Relaxed structures: SnGe2SeTe2

In SnGe2SeTe2, every Ge atom was replaced by Zn, Cd, Hg or Pb. Each began in the structure of SnGe2SeTe2, and the atoms and the lattice relaxed within its symmetry.

SnGe2SeTe2 (P3m1), relaxed in rev-vdW-DF2 (VASP):
{"group": "P3m1", "cell": {"a": 4.224, "c": 10.721}, "sites": [["Ge", "1b", "1/3", "2/3", 0.6618], ["Ge", "1c", "2/3", "1/3", 0.3303], ["Se", "1b", "1/3", "2/3", 0.1554], ["Sn", "1a", 0, 0, 0.0157], ["Te", "1a", 0, 0, 0.4715], ["Te", "1c", "2/3", "1/3", 0.8023]]}

SnCd2SeTe2 (P3m1), held on the lattice of SnGe2SeTe2, relaxed in rev-vdW-DF2 (VASP):
{"group": "P3m1", "cell": {"a": 4.222, "c": 10.764}, "sites": [["Cd", "1b", "1/3", "2/3", 0.6478], ["Cd", "1c", "2/3", "1/3", 0.3143], ["Se", "1b", "1/3", "2/3", 0.1688], ["Sn", "1a", 0, 0, 0.0024], ["Te", "1a", 0, 0, 0.4842], ["Te", "1c", "2/3", "1/3", 0.8195]]}
